Relaxed structures: ScNiAlO4

One point defect at a time was put into ScNiAlO4: O vacancy (4-fold site); Al vacancy; Ni vacancy. The perfect cell has 28 atoms. Its lattice was held, and the atoms relaxed.

ScNiAlO4 (Imma), spin-polarized, not the ground state, relaxed in r2SCAN:
{"group": "Imma", "cell": {"a": 5.842, "b": 6.018, "c": 8.264}, "sites": [["Al", "4e", 0, 0.25, 0.6253], ["Ni", "4c", 0.25, 0.25, 0.25], ["O", "8h", 0, 0.0011, 0.7465], ["O", "8i", 0.2486, 0.25, 0.9993], ["Sc", "4a", 0, 0, 0]]}

ScNiAlO4 (Imma), spin-polarized, not the ground state, relaxed in PBEsol:
{"group": "Imma", "cell": {"a": 5.831, "b": 6.01, "c": 8.216}, "sites": [["Al", "4e", 0, 0.25, 0.6244], ["Ni", "4c", 0.25, 0.25, 0.25], ["O", "8h", 0, 0.0008, 0.2545], ["O", "8i", 0.2472, 0.25, 0.9996], ["Sc", "4a", 0, 0, 0]]}

ScNiAlO4 (Imma), spin-polarized, not the ground state, relaxed in r2SCAN+rVV10:
{"group": "Imma", "cell": {"a": 5.829, "b": 6.007, "c": 8.244}, "sites": [["Al", "4e", 0, 0.25, 0.6253], ["Ni", "4c", 0.25, 0.25, 0.25], ["O", "8h", 0, 0.0007, 0.7463], ["O", "8i", 0.2486, 0.25, 0.9994], ["Sc", "4a", 0, 0, 0]]}

A neutral O vacancy (4-fold site) in ScNiAlO4 (Imma), 28-atom cell, spin-polarized, not the ground state, relaxed in r2SCAN (doubtful: the result may have an error that comes from the set-up or the analysis):
27
Lattice="-5.8417 0 0 0 -6.0183 0 0 0 8.2639" pbc="T T T"
Sc -0.011 -6.011 0.015
O -4.391 -4.514 0.008
O -1.448 -4.514 0.013
Sc -0.011 -3.017 0.015
Al -2.924 -4.514 1.04
Ni -4.377 -1.505 1.9
O -2.918 -6.016 2.025
O -2.918 -3.011 2.025
O -5.833 -6.008 2.084
O -5.833 -3.019 2.084
Ni -1.449 -1.505 2.073
Al 0 -4.514 3.099
O -4.377 -4.514 4.13
O -1.471 -4.514 4.128
Sc -2.937 -2.999 4.13
O -4.367 -1.505 4.147
O -1.465 -1.505 4.143
Sc -2.937 -0.01 4.13
Al -5.832 -1.505 5.171
Ni -4.374 -4.514 6.203
Ni -1.459 -4.514 6.205
O -5.826 -2.994 6.192
O -2.92 -3.004 6.243
O -5.826 -0.015 6.192
O -2.92 -0.005 6.243
Al -2.965 -1.505 7.274
O -1.441 -1.505 8.259

A neutral O vacancy (4-fold site) in ScNiAlO4 (Imma), 28-atom cell, spin-polarized, not the ground state, relaxed in PBEsol (doubtful: the result may have an error that comes from the set-up or the analysis):
27
Lattice="-5.8311 0 0 0 -6.0098 0 0 0 8.2164" pbc="T T T"
Sc -0.023 -6 0.012
O -4.397 -4.507 0.005
O -1.44 -4.507 0.015
Sc -0.023 -3.015 0.012
Al -2.926 -4.507 1.029
Ni -4.364 -1.502 1.864
O -2.916 -2.991 2.002
O -2.916 -0.014 2.002
O -5.813 -3 2.073
Ni -1.443 -1.502 2.061
O -5.813 -0.005 2.073
Al -5.826 -4.507 3.084
O -4.357 -4.507 4.106
O -1.473 -4.507 4.101
Sc -2.928 -2.994 4.113
O -4.342 -1.502 4.131
O -1.465 -1.502 4.116
Sc -2.928 -0.011 4.113
Al -5.815 -1.502 5.135
O -5.813 -3 6.149
O -5.813 -0.005 6.149
O -2.918 -6.005 6.223
Ni -4.365 -4.507 6.166
Ni -1.455 -4.507 6.172
O -2.918 -3.01 6.223
Al -2.981 -1.502 7.256
O -1.436 -1.502 8.212

A neutral O vacancy (4-fold site) in ScNiAlO4 (Imma), 28-atom cell, spin-polarized, not the ground state, relaxed in r2SCAN+rVV10 (doubtful: the result may have an error that comes from the set-up or the analysis):
27
Lattice="-5.8289 0 0 0 -6.0066 0 0 0 8.2436" pbc="T T T"
Sc -0.01 -6 0.014
O -4.381 -4.505 0.007
O -1.443 -4.505 0.012
Sc -0.01 -3.01 0.014
Al -2.916 -4.505 1.037
Ni -4.365 -1.502 1.894
O -2.91 -3.003 2.019
O -2.91 0 2.019
O -5.818 -5.999 2.08
O -5.818 -3.011 2.08
Ni -1.444 -1.502 2.069
Al 0 -4.505 3.091
O -4.367 -4.505 4.121
O -1.468 -4.505 4.118
Sc -2.93 -2.993 4.122
O -4.359 -1.502 4.13
O -1.462 -1.502 4.131
Sc -2.93 -0.01 4.122
Al -5.82 -1.502 5.157
Ni -4.364 -4.505 6.187
Ni -1.456 -4.505 6.19
O -5.814 -2.991 6.173
O -2.915 -2.998 6.231
O -5.814 -0.012 6.173
O -2.915 -0.005 6.231
Al -2.967 -1.502 7.264
O -1.439 -1.502 8.24

A neutral Al vacancy in ScNiAlO4 (Imma), 28-atom cell, spin-polarized, not the ground state, relaxed in r2SCAN:
27
Lattice="-5.8417 0 0 0 -6.0183 0 0 0 8.2639" pbc="T T T"
O -4.403 -1.505 0.008
O -1.439 -1.505 0.008
O 0 -2.951 2.125
O -2.921 -2.699 2.139
Ni -4.362 -1.505 2.091
Ni -1.48 -1.505 2.091
O -2.921 -0.31 2.139
O 0 -0.058 2.125
Al 0 -4.514 3.089
O -4.374 -4.514 4.139
O -1.468 -4.514 4.139
Sc -2.921 -2.997 4.18
O -4.378 -1.505 4.19
O -1.464 -1.505 4.19
Sc -2.921 -0.012 4.18
Al 0 -1.505 5.183
O 0 -5.987 6.114
O 0 -3.04 6.114
Ni -4.392 -4.514 6.178
Ni -1.449 -4.514 6.178
O -2.921 -3.008 6.24
O -2.921 -0.001 6.24
Al -2.921 -1.505 7.313
O -4.492 -4.514 8.03
O -1.35 -4.514 8.03
Sc 0 -5.983 8.239
Sc 0 -3.044 8.239

A neutral Al vacancy in ScNiAlO4 (Imma), 28-atom cell, spin-polarized, not the ground state, relaxed in PBEsol:
27
Lattice="-5.8311 0 0 0 -6.0098 0 0 0 8.2164" pbc="T T T"
O -4.406 -1.502 0.007
O -1.425 -1.502 0.007
O 0 -2.949 2.121
O -2.916 -2.704 2.113
Ni -4.357 -1.502 2.081
Ni -1.474 -1.502 2.081
O -2.916 -0.301 2.113
O 0 -0.056 2.121
Al 0 -4.507 3.085
O -4.361 -4.507 4.136
O -1.47 -4.507 4.136
Sc -2.916 -2.996 4.13
Sc -2.916 -0.009 4.13
O -4.361 -1.502 4.169
O -1.47 -1.502 4.169
Al 0 -1.502 5.155
O 0 -5.96 6.079
Ni -4.381 -4.507 6.135
Ni -1.45 -4.507 6.135
O 0 -3.054 6.079
O -2.916 -5.993 6.207
O -2.916 -3.021 6.207
Al -2.916 -1.502 7.276
O -4.477 -4.507 7.97
O -1.354 -4.507 7.97
Sc 0 -5.969 8.207
Sc 0 -3.046 8.207

A neutral Al vacancy in ScNiAlO4 (Imma), 28-atom cell, spin-polarized, not the ground state, relaxed in r2SCAN+rVV10:
27
Lattice="-5.8289 0 0 0 -6.0066 0 0 0 8.2436" pbc="T T T"
O -4.394 -1.502 0.007
O -1.435 -1.502 0.007
O 0 -2.943 2.122
O -2.914 -2.702 2.125
Ni -4.352 -1.502 2.084
Ni -1.476 -1.502 2.084
O -2.914 -0.301 2.125
O 0 -0.06 2.122
Al 0 -4.505 3.082
O -4.365 -4.505 4.133
O -1.464 -4.505 4.133
Sc -2.914 -2.992 4.163
O -4.368 -1.502 4.178
O -1.461 -1.502 4.178
Sc -2.914 -0.012 4.163
Al 0 -1.502 5.171
O 0 -5.973 6.1
O 0 -3.037 6.1
O -2.914 -6.005 6.225
Ni -4.381 -4.505 6.165
Ni -1.448 -4.505 6.165
O -2.914 -3.005 6.225
Al -2.914 -1.502 7.294
O -4.475 -4.505 8.016
O -1.354 -4.505 8.016
Sc 0 -5.971 8.222
Sc 0 -3.039 8.222

A neutral Ni vacancy in ScNiAlO4 (Imma), 28-atom cell, spin-polarized, not the ground state, relaxed in r2SCAN:
{"group": "P2/m", "cell": {"a": 5.842, "b": 6.018, "c": 8.264, "beta": 90.0}, "sites": [["Al", "2m", 0.2374, 0, 0.6182], ["Al", "2n", 0.2259, 0.5, 0.8695], ["Ni", "1a", 0, 0, 0], ["Ni", "1f", 0, 0.5, 0.5], ["Ni", "1h", 0.5, 0.5, 0.5], ["O", "2m", 0.0129, 0, 0.255], ["O", "2m", 0.4974, 0, 0.7235], ["O", "2n", 0.0146, 0.5, 0.2713], ["O", "2n", 0.4868, 0.5, 0.7536], ["O", "4o", 0.2212, 0.2574, 0.9944], ["O", "4o", 0.2416, 0.2618, 0.5014], ["Sc", "4o", 0.2737, 0.2443, 0.2381]]}

A neutral Ni vacancy in ScNiAlO4 (Imma), 28-atom cell, spin-polarized, not the ground state, relaxed in PBEsol:
{"group": "P2/m", "cell": {"a": 5.831, "b": 6.01, "c": 8.216, "beta": 90.0}, "sites": [["Al", "2m", 0.2378, 0, 0.6174], ["Al", "2n", 0.2242, 0.5, 0.8694], ["Ni", "1a", 0, 0, 0], ["Ni", "1f", 0, 0.5, 0.5], ["Ni", "1h", 0.5, 0.5, 0.5], ["O", "2m", 0.014, 0, 0.256], ["O", "2m", 0.4998, 0, 0.2788], ["O", "2n", 0.0175, 0.5, 0.271], ["O", "2n", 0.487, 0.5, 0.753], ["O", "4o", 0.2213, 0.2555, 0.994], ["O", "4o", 0.2414, 0.2653, 0.5018], ["Sc", "4o", 0.2733, 0.2448, 0.2373]]}

A neutral Ni vacancy in ScNiAlO4 (Imma), 28-atom cell, spin-polarized, not the ground state, relaxed in r2SCAN+rVV10:
{"group": "P2/m", "cell": {"a": 5.829, "b": 6.007, "c": 8.244, "beta": 90.0}, "sites": [["Al", "2m", 0.2371, 0, 0.6182], ["Al", "2n", 0.2258, 0.5, 0.8693], ["Ni", "1a", 0, 0, 0], ["Ni", "1f", 0, 0.5, 0.5], ["Ni", "1h", 0.5, 0.5, 0.5], ["O", "2m", 0.0133, 0, 0.2549], ["O", "2m", 0.4968, 0, 0.7241], ["O", "2n", 0.0151, 0.5, 0.2713], ["O", "2n", 0.4865, 0.5, 0.7533], ["O", "4o", 0.2216, 0.2567, 0.9938], ["O", "4o", 0.2416, 0.2619, 0.5014], ["Sc", "4o", 0.2741, 0.2443, 0.2378]]}
